Relaxed structures: HgZnTe2

In HgZnTe2, every Hg atom was replaced by Mg, Cd or Pb. Each began in the structure of HgZnTe2, and the atoms and the lattice relaxed within its symmetry.

HgZnTe2 (P3m1), relaxed in HSE06 (VASP):
{"group": "P3m1", "cell": {"a": 4.483, "c": 14.779}, "sites": [["Hg", "1b", "1/3", "2/3", 0.9957], ["Hg", "1c", "2/3", "1/3", 0.2592], ["Te", "1b", "1/3", "2/3", 0.1862], ["Te", "1b", "1/3", "2/3", 0.6869], ["Te", "1c", "2/3", "1/3", 0.4502], ["Te", "1c", "2/3", "1/3", 0.923], ["Zn", "1b", "1/3", "2/3", 0.506], ["Zn", "1c", "2/3", "1/3", 0.7427]]}

HgZnTe2 (P3m1), relaxed in PBEsol (VASP):
{"group": "P3m1", "cell": {"a": 4.434, "c": 14.669}, "sites": [["Hg", "1b", "1/3", "2/3", 0.9958], ["Hg", "1c", "2/3", "1/3", 0.2605], ["Te", "1b", "1/3", "2/3", 0.1859], ["Te", "1b", "1/3", "2/3", 0.6868], ["Te", "1c", "2/3", "1/3", 0.4514], ["Te", "1c", "2/3", "1/3", 0.9214], ["Zn", "1b", "1/3", "2/3", 0.5064], ["Zn", "1c", "2/3", "1/3", 0.7419]]}

HgZnTe2 (P3m1), relaxed in LDA (SIESTA):
{"group": "P3m1", "cell": {"a": 4.429, "c": 14.522}, "sites": [["Hg", "1b", "1/3", "2/3", 0.995], ["Hg", "1c", "2/3", "1/3", 0.2592], ["Te", "1b", "1/3", "2/3", 0.1865], ["Te", "1b", "1/3", "2/3", 0.6877], ["Te", "1c", "2/3", "1/3", 0.4511], ["Te", "1c", "2/3", "1/3", 0.923], ["Zn", "1b", "1/3", "2/3", 0.5061], ["Zn", "1c", "2/3", "1/3", 0.7414]]}

MgZnTe2 (P3m1), relaxed in HSE06 (VASP):
{"group": "P3m1", "cell": {"a": 4.438, "c": 14.661}, "sites": [["Mg", "1b", "1/3", "2/3", 0.9959], ["Mg", "1c", "2/3", "1/3", 0.2558], ["Te", "1b", "1/3", "2/3", 0.1863], ["Te", "1b", "1/3", "2/3", 0.6875], ["Te", "1c", "2/3", "1/3", 0.4469], ["Te", "1c", "2/3", "1/3", 0.9271], ["Zn", "1b", "1/3", "2/3", 0.5054], ["Zn", "1c", "2/3", "1/3", 0.7451]]}

MgZnTe2 (P3m1), relaxed in r2SCAN (VASP):
{"group": "P3m1", "cell": {"a": 4.425, "c": 14.66}, "sites": [["Mg", "1b", "1/3", "2/3", 0.9957], ["Mg", "1c", "2/3", "1/3", 0.2564], ["Te", "1b", "1/3", "2/3", 0.186], ["Te", "1b", "1/3", "2/3", 0.6874], ["Te", "1c", "2/3", "1/3", 0.4476], ["Te", "1c", "2/3", "1/3", 0.9259], ["Zn", "1b", "1/3", "2/3", 0.5062], ["Zn", "1c", "2/3", "1/3", 0.7447]]}

MgZnTe2 (P3m1), relaxed in LDA (SIESTA):
{"group": "P3m1", "cell": {"a": 4.391, "c": 14.498}, "sites": [["Mg", "1b", "1/3", "2/3", 0.9956], ["Mg", "1c", "2/3", "1/3", 0.2574], ["Te", "1b", "1/3", "2/3", 0.1866], ["Te", "1b", "1/3", "2/3", 0.6872], ["Te", "1c", "2/3", "1/3", 0.449], ["Te", "1c", "2/3", "1/3", 0.9253], ["Zn", "1b", "1/3", "2/3", 0.5052], ["Zn", "1c", "2/3", "1/3", 0.7438]]}

CdZnTe2 (P3m1), relaxed in HSE06 (VASP) (doubtful: two programs disagree under PBEsol):
{"group": "P3m1", "cell": {"a": 4.475, "c": 14.803}, "sites": [["Cd", "1b", "1/3", "2/3", 0.9953], ["Cd", "1c", "2/3", "1/3", 0.259], ["Te", "1b", "1/3", "2/3", 0.1861], ["Te", "1b", "1/3", "2/3", 0.687], ["Te", "1c", "2/3", "1/3", 0.4504], ["Te", "1c", "2/3", "1/3", 0.9227], ["Zn", "1b", "1/3", "2/3", 0.5066], ["Zn", "1c", "2/3", "1/3", 0.7428]]}

CdZnTe2 (P3m1), relaxed in r2SCAN (VASP) (doubtful: two programs disagree under PBEsol):
{"group": "P3m1", "cell": {"a": 4.459, "c": 14.8}, "sites": [["Cd", "1b", "1/3", "2/3", 0.9954], ["Cd", "1c", "2/3", "1/3", 0.26], ["Te", "1b", "1/3", "2/3", 0.1859], ["Te", "1b", "1/3", "2/3", 0.6868], ["Te", "1c", "2/3", "1/3", 0.4511], ["Te", "1c", "2/3", "1/3", 0.9214], ["Zn", "1b", "1/3", "2/3", 0.5072], ["Zn", "1c", "2/3", "1/3", 0.7422]]}

CdZnTe2 (P3m1), relaxed in LDA (SIESTA):
{"group": "P3m1", "cell": {"a": 4.401, "c": 14.536}, "sites": [["Cd", "1b", "1/3", "2/3", 0.9961], ["Cd", "1c", "2/3", "1/3", 0.2589], ["Te", "1b", "1/3", "2/3", 0.1865], ["Te", "1b", "1/3", "2/3", 0.687], ["Te", "1c", "2/3", "1/3", 0.4501], ["Te", "1c", "2/3", "1/3", 0.9235], ["Zn", "1b", "1/3", "2/3", 0.5053], ["Zn", "1c", "2/3", "1/3", 0.7427]]}

PbZnTe2 (P3m1), unstable to distortion according to a learned potential, relaxed in HSE06 (VASP):
{"group": "P3m1", "cell": {"a": 4.41, "c": 17.449}, "sites": [["Pb", "1b", "1/3", "2/3", 0.9819], ["Pb", "1c", "2/3", "1/3", 0.2769], ["Te", "1b", "1/3", "2/3", 0.1817], ["Te", "1b", "1/3", "2/3", 0.6862], ["Te", "1c", "2/3", "1/3", 0.4807], ["Te", "1c", "2/3", "1/3", 0.8881], ["Zn", "1b", "1/3", "2/3", 0.5262], ["Zn", "1c", "2/3", "1/3", 0.7282]]}

PbZnTe2 (P3m1), unstable to distortion according to a learned potential, relaxed in PBEsol (VASP):
{"group": "P3m1", "cell": {"a": 4.353, "c": 17.141}, "sites": [["Pb", "1b", "1/3", "2/3", 0.9845], ["Pb", "1c", "2/3", "1/3", 0.2785], ["Te", "1b", "1/3", "2/3", 0.1802], ["Te", "1b", "1/3", "2/3", 0.685], ["Te", "1c", "2/3", "1/3", 0.4788], ["Te", "1c", "2/3", "1/3", 0.8874], ["Zn", "1b", "1/3", "2/3", 0.5261], ["Zn", "1c", "2/3", "1/3", 0.7295]]}

PbZnTe2 (P3m1), unstable to distortion according to a learned potential, relaxed in r2SCAN (VASP):
{"group": "P3m1", "cell": {"a": 4.386, "c": 17.47}, "sites": [["Pb", "1b", "1/3", "2/3", 0.982], ["Pb", "1c", "2/3", "1/3", 0.2779], ["Te", "1b", "1/3", "2/3", 0.1814], ["Te", "1b", "1/3", "2/3", 0.6857], ["Te", "1c", "2/3", "1/3", 0.4812], ["Te", "1c", "2/3", "1/3", 0.8865], ["Zn", "1b", "1/3", "2/3", 0.5267], ["Zn", "1c", "2/3", "1/3", 0.7285]]}

PbZnTe2 (P3m1), unstable to distortion according to a learned potential, relaxed in LDA (SIESTA):
{"group": "P3m1", "cell": {"a": 4.349, "c": 16.947}, "sites": [["Pb", "1b", "1/3", "2/3", 0.9864], ["Pb", "1c", "2/3", "1/3", 0.2797], ["Te", "1b", "1/3", "2/3", 0.1801], ["Te", "1b", "1/3", "2/3", 0.6843], ["Te", "1c", "2/3", "1/3", 0.4772], ["Te", "1c", "2/3", "1/3", 0.8882], ["Zn", "1b", "1/3", "2/3", 0.5249], ["Zn", "1c", "2/3", "1/3", 0.7292]]}

PbZnTe2 (P3m1), held on the lattice of HgZnTe2, relaxed in HSE06 (VASP):
{"group": "P3m1", "cell": {"a": 4.483, "c": 14.778}, "sites": [["Pb", "1b", "1/3", "2/3", 0.9853], ["Pb", "1c", "2/3", "1/3", 0.2816], ["Te", "1b", "1/3", "2/3", 0.1863], ["Te", "1b", "1/3", "2/3", 0.6887], ["Te", "1c", "2/3", "1/3", 0.486], ["Te", "1c", "2/3", "1/3", 0.892], ["Zn", "1b", "1/3", "2/3", 0.5136], ["Zn", "1c", "2/3", "1/3", 0.7166]]}

PbZnTe2 (P3m1), held on the lattice of HgZnTe2, relaxed in PBEsol (VASP):
{"group": "P3m1", "cell": {"a": 4.435, "c": 14.674}, "sites": [["Pb", "1b", "1/3", "2/3", 0.986], ["Pb", "1c", "2/3", "1/3", 0.2853], ["Te", "1b", "1/3", "2/3", 0.187], ["Te", "1b", "1/3", "2/3", 0.6875], ["Te", "1c", "2/3", "1/3", 0.4898], ["Te", "1c", "2/3", "1/3", 0.8896], ["Zn", "1b", "1/3", "2/3", 0.5111], ["Zn", "1c", "2/3", "1/3", 0.7135]]}

PbZnTe2 (P3m1), held on the lattice of HgZnTe2, relaxed in r2SCAN (VASP):
{"group": "P3m1", "cell": {"a": 4.468, "c": 14.803}, "sites": [["Pb", "1b", "1/3", "2/3", 0.9859], ["Pb", "1c", "2/3", "1/3", 0.2829], ["Te", "1b", "1/3", "2/3", 0.1862], ["Te", "1b", "1/3", "2/3", 0.6877], ["Te", "1c", "2/3", "1/3", 0.4867], ["Te", "1c", "2/3", "1/3", 0.8909], ["Zn", "1b", "1/3", "2/3", 0.5131], ["Zn", "1c", "2/3", "1/3", 0.7167]]}

PbZnTe2 (P3m1), held on the lattice of HgZnTe2, relaxed in LDA (SIESTA):
{"group": "P3m1", "cell": {"a": 4.429, "c": 14.522}, "sites": [["Pb", "1b", "1/3", "2/3", 0.9855], ["Pb", "1c", "2/3", "1/3", 0.2888], ["Te", "1b", "1/3", "2/3", 0.1892], ["Te", "1b", "1/3", "2/3", 0.6883], ["Te", "1c", "2/3", "1/3", 0.4953], ["Te", "1c", "2/3", "1/3", 0.8876], ["Zn", "1b", "1/3", "2/3", 0.5087], ["Zn", "1c", "2/3", "1/3", 0.7066]]}
